Ti2Ru4Ni2AlSi3 (I4mm)

This crystal was modelled from TiRu2NiAl2 (P4mm; itself made from RuAl by substitution) by replacing 75% of the Al by Si in an ordered pattern.

How was it computed?
The geometry is from r2SCAN (VASP, 450 eV cutoff) under symmetry constraints. Values from PBEsol (Quantum ESPRESSO) and the machine-learned potential PET-OMat-S follow a separate relaxation.

Computing times, on virtual CPUs of a shared Intel Xeon server
Method | k-points | One run
r2SCAN (VASP) | 7×7×7 | not given
r2SCAN (GPAW) | 7×7×7 | 19 min on 8 CPUs
PBEsol (Quantum ESPRESSO) | 7×7×7 | not given
PET-OMat-S | n/a | under 1 s on 1 CPU
PBEsol+DMFT (w2dynamics) | 8×8×8 | not given
One run is the wall time to compute the 12-atom cell from scratch, at fixed geometry with those k-points, plus any analysis of its bands, orbitals and charges, which differs between methods. DMFT's k-points and times are for primitive cells, which can have fewer atoms, and one run covers its bands and all the iterations of its loop.

The properties listed below are for a state with no moment on Ni. The density of states is a broadened average over interpolated bands, and can be 20% or more from the value at the Fermi level itself.

Where are the atoms?
{"space_group": "I4mm (No. 107)", "abc_angstrom": [4.255, 4.255, 16.964], "angles": [90, 90, 90], "sites": [["Si", "2a", 0, 0, 0.0017], ["Si", "2a", 0, 0, 0.503], ["Si", "2a", 0, 0, 0.3339], ["Al", "2a", 0, 0, 0.8354], ["Ti", "2a", 0, 0, 0.1618], ["Ti", "2a", 0, 0, 0.6626], ["Ni", "4b", 0, 0.5, 0.0797], ["Ru", "4b", 0, 0.5, 0.2483], ["Ru", "4b", 0, 0.5, 0.4227]]}

What does the calculation predict?
Method | Formation energy (eV/atom) | Volume per atom (Å³) | Bulk modulus (GPa) | Density of states within 0.4 eV of E_F (states/eV per atom)
r2SCAN | −0.646 | 12.80 | n/a | 0.47
PBEsol | −0.653 | 12.66 | n/a | 0.51
PET-OMat-S | −0.615 | 13.03 | 207 | n/a

It has no band gap in r2SCAN, and the states at the Fermi level are mainly Ni d, Ti d and Ru d. Dynamical mean-field theory (PBEsol+DMFT in w2dynamics; U = 8.5 eV and J = 0.93 eV on Ni d; U = 4.7 eV and J = 0.62 eV on Ru d; U = 3.7 eV and J = 0.57 eV on Ti d) describes the paramagnet at 600 K. Such results depend on U and J. The paramagnet is a Fermi liquid. It has a mass enhancement of 1.2 and no large unscreened d moment.

What is known of its stability?
At 0 K, PET-OMat-S finds no imaginary vibration in a supercell of 48 atoms.